Relaxed structures: Be2CdZnTe4

In Be2CdZnTe4, every Te atom was replaced by O, S or Se. Each began in the structure of Be2CdZnTe4, and the atoms and the lattice relaxed within its symmetry.

Be2CdZnTe4 (P3m1), relaxed in r2SCAN (our DFT code):
{"group": "P3m1", "cell": {"a": 4.21, "c": 14.131}, "sites": [["Be", "1a", 0, 0, 0.2654], ["Be", "1c", "2/3", "1/3", 0.4947], ["Cd", "1c", "2/3", "1/3", 0.0133], ["Te", "1a", 0, 0, 0.4397], ["Te", "1a", 0, 0, 0.9213], ["Te", "1c", "2/3", "1/3", 0.2114], ["Te", "1c", "2/3", "1/3", 0.6679], ["Zn", "1a", 0, 0, 0.7363]]}

Be2CdZnTe4 (P3m1), relaxed in GAM (VASP):
{"group": "P3m1", "cell": {"a": 4.315, "c": 14.447}, "sites": [["Be", "1a", 0, 0, 0.2666], ["Be", "1c", "2/3", "1/3", 0.4941], ["Cd", "1c", "2/3", "1/3", 0.0129], ["Te", "1a", 0, 0, 0.4398], ["Te", "1a", 0, 0, 0.9221], ["Te", "1c", "2/3", "1/3", 0.2132], ["Te", "1c", "2/3", "1/3", 0.6662], ["Zn", "1a", 0, 0, 0.7351]]}

Be2CdZnTe4 (P3m1), relaxed in r2SCAN+D3(BJ)-ATM (our DFT code):
{"group": "P3m1", "cell": {"a": 4.186, "c": 14.076}, "sites": [["Be", "1a", 0, 0, 0.2654], ["Be", "1c", "2/3", "1/3", 0.4945], ["Cd", "1c", "2/3", "1/3", 0.0138], ["Te", "1a", 0, 0, 0.4397], ["Te", "1a", 0, 0, 0.9211], ["Te", "1c", "2/3", "1/3", 0.2116], ["Te", "1c", "2/3", "1/3", 0.6676], ["Zn", "1a", 0, 0, 0.7363]]}

Be2CdZnO4 (P3m1), relaxed in PBEsol (our DFT code):
{"group": "P3m1", "cell": {"a": 2.982, "c": 10.39}, "sites": [["Be", "1a", 0, 0, 0.2855], ["Be", "1c", "2/3", "1/3", 0.489], ["Cd", "1c", "2/3", "1/3", 0.028], ["O", "1a", 0, 0, 0.4383], ["O", "1a", 0, 0, 0.907], ["O", "1c", "2/3", "1/3", 0.2363], ["O", "1c", "2/3", "1/3", 0.6411], ["Zn", "1a", 0, 0, 0.7247]]}

Be2CdZnO4 (P3m1), relaxed in GAM (VASP):
{"group": "P3m1", "cell": {"a": 3.11, "c": 10.482}, "sites": [["Be", "1a", 0, 0, 0.2879], ["Be", "1c", "2/3", "1/3", 0.4904], ["Cd", "1c", "2/3", "1/3", 0.0242], ["O", "1a", 0, 0, 0.439], ["O", "1a", 0, 0, 0.9079], ["O", "1c", "2/3", "1/3", 0.2369], ["O", "1c", "2/3", "1/3", 0.6419], ["Zn", "1a", 0, 0, 0.7217]]}

Be2CdZnO4 (P3m1), relaxed in r2SCAN+D3(BJ)-ATM (our DFT code):
{"group": "P3m1", "cell": {"a": 2.981, "c": 10.381}, "sites": [["Be", "1a", 0, 0, 0.2864], ["Be", "1c", "2/3", "1/3", 0.4896], ["Cd", "1c", "2/3", "1/3", 0.0275], ["O", "1a", 0, 0, 0.4384], ["O", "1a", 0, 0, 0.9067], ["O", "1c", "2/3", "1/3", 0.2361], ["O", "1c", "2/3", "1/3", 0.641], ["Zn", "1a", 0, 0, 0.7243]]}

Be2CdZnS4 (P3m1), relaxed in r2SCAN (our DFT code):
{"group": "P3m1", "cell": {"a": 3.679, "c": 12.442}, "sites": [["Be", "1a", 0, 0, 0.2714], ["Be", "1c", "2/3", "1/3", 0.4935], ["Cd", "1c", "2/3", "1/3", 0.0171], ["S", "1a", 0, 0, 0.4401], ["S", "1a", 0, 0, 0.9163], ["S", "1c", "2/3", "1/3", 0.2182], ["S", "1c", "2/3", "1/3", 0.6613], ["Zn", "1a", 0, 0, 0.7322]]}

Be2CdZnS4 (P3m1), relaxed in PBEsol (our DFT code):
{"group": "P3m1", "cell": {"a": 3.651, "c": 12.35}, "sites": [["Be", "1a", 0, 0, 0.2707], ["Be", "1c", "2/3", "1/3", 0.4925], ["Cd", "1c", "2/3", "1/3", 0.0178], ["S", "1a", 0, 0, 0.4401], ["S", "1a", 0, 0, 0.9169], ["S", "1c", "2/3", "1/3", 0.2185], ["S", "1c", "2/3", "1/3", 0.6611], ["Zn", "1a", 0, 0, 0.7325]]}

Be2CdZnS4 (P3m1), relaxed in GAM (VASP):
{"group": "P3m1", "cell": {"a": 3.749, "c": 12.563}, "sites": [["Be", "1a", 0, 0, 0.2724], ["Be", "1c", "2/3", "1/3", 0.4934], ["Cd", "1c", "2/3", "1/3", 0.0154], ["S", "1a", 0, 0, 0.4403], ["S", "1a", 0, 0, 0.9171], ["S", "1c", "2/3", "1/3", 0.2191], ["S", "1c", "2/3", "1/3", 0.6607], ["Zn", "1a", 0, 0, 0.7316]]}

Be2CdZnS4 (P3m1), relaxed in r2SCAN+D3(BJ)-ATM (our DFT code):
{"group": "P3m1", "cell": {"a": 3.661, "c": 12.409}, "sites": [["Be", "1a", 0, 0, 0.2714], ["Be", "1c", "2/3", "1/3", 0.4933], ["Cd", "1c", "2/3", "1/3", 0.0175], ["S", "1a", 0, 0, 0.44], ["S", "1a", 0, 0, 0.9161], ["S", "1c", "2/3", "1/3", 0.2184], ["S", "1c", "2/3", "1/3", 0.661], ["Zn", "1a", 0, 0, 0.7323]]}

Be2CdZnSe4 (P3m1), relaxed in PBEsol (our DFT code):
{"group": "P3m1", "cell": {"a": 3.85, "c": 12.985}, "sites": [["Be", "1a", 0, 0, 0.2685], ["Be", "1c", "2/3", "1/3", 0.4928], ["Cd", "1c", "2/3", "1/3", 0.0165], ["Se", "1a", 0, 0, 0.44], ["Se", "1a", 0, 0, 0.9189], ["Se", "1c", "2/3", "1/3", 0.2163], ["Se", "1c", "2/3", "1/3", 0.6633], ["Zn", "1a", 0, 0, 0.7338]]}

Be2CdZnSe4 (P3m1), relaxed in GAM (VASP):
{"group": "P3m1", "cell": {"a": 3.985, "c": 13.35}, "sites": [["Be", "1a", 0, 0, 0.27], ["Be", "1c", "2/3", "1/3", 0.4935], ["Cd", "1c", "2/3", "1/3", 0.0145], ["Se", "1a", 0, 0, 0.4401], ["Se", "1a", 0, 0, 0.9193], ["Se", "1c", "2/3", "1/3", 0.2171], ["Se", "1c", "2/3", "1/3", 0.6628], ["Zn", "1a", 0, 0, 0.7328]]}

Be2CdZnSe4 (P3m1), relaxed in r2SCAN+D3(BJ)-ATM (our DFT code):
{"group": "P3m1", "cell": {"a": 3.859, "c": 13.039}, "sites": [["Be", "1a", 0, 0, 0.2691], ["Be", "1c", "2/3", "1/3", 0.4936], ["Cd", "1c", "2/3", "1/3", 0.0162], ["Se", "1a", 0, 0, 0.4399], ["Se", "1a", 0, 0, 0.9181], ["Se", "1c", "2/3", "1/3", 0.216], ["Se", "1c", "2/3", "1/3", 0.6633], ["Zn", "1a", 0, 0, 0.7337]]}
